Orthorhombic Ga4In4P5As3 from first principles

This crystal was modelled from Ga4Al4P5As3 (Pmm2; itself made from GaAlP2 by substitution) by replacing Al by In.

Method
The geometry is from r2SCAN (VASP, 450 eV cutoff) under symmetry constraints. Single-point runs followed with the hybrid HSE06 (VASP). Values from PBEsol (VASP) follow a separate relaxation.

Computing times, on virtual CPUs of a shared Intel Xeon server
Method | k-points | One run
r2SCAN (VASP) | 8×4×3 | 3.5 min on 12 CPUs
PBEsol (VASP) | 8×4×3 | 4.5 min on 4 CPUs
HSE06 (VASP) | 5×2×2 | 26 min on 16 CPUs
sX-LDA (VASP) | 5×2×2 | 35 min on 16 CPUs
One run is the wall time to compute the 16-atom cell from scratch, at fixed geometry with those k-points, plus any analysis of its bands, orbitals and charges, which differs between methods.

The formation energy's elemental references include orthorhombic P.

Properties
Property | r2SCAN | HSE06 | PBEsol
Band gap (eV) | 0.89 | 1.29 | 0.43
Formation energy (eV/atom) | −0.405 | n/a | −0.258
Volume per atom (Å³) | 23.79 | n/a | 23.62
Harmonic-mean electron mass (m_e) | 0.074 | n/a | 0.043
Harmonic-mean hole mass (m_e) | 0.15 | n/a | 0.09

In r2SCAN the gap is direct; the valence edge is mainly As p and P p; the conduction edge is mainly Ga s and P s. The tight-binding model GFN1-xTB has no result, as it failed a test of convergence.

Stability
At 0 K, the machine-learned potential PET-OMat-S finds no imaginary vibration in a supercell of 32 atoms.

Structure
The crystal is orthorhombic (Pmm2). Its primitive cell in fractional coordinates:
a, b, c = 4.051, 8.117, 11.577 Å; α, β, γ = 90°, 90°, 90°
In 0.5 0.2507 0.7489
In 0.5 0.2555 0.2533
In 0.5 0.7493 0.7489
In 0.5 0.7445 0.2533
P 0.5 0 0.881
P 0 0.2516 0.6167
P 0.5 0.5 0.881
P 0 0.7484 0.6167
P 0.5 0.5 0.39
Ga 0 0 0.9934
Ga 0 0 0.5082
Ga 0 0.5 0.992
Ga 0 0.5 0.5026
As 0.5 0 0.389
As 0 0.2514 0.1125
As 0 0.7486 0.1125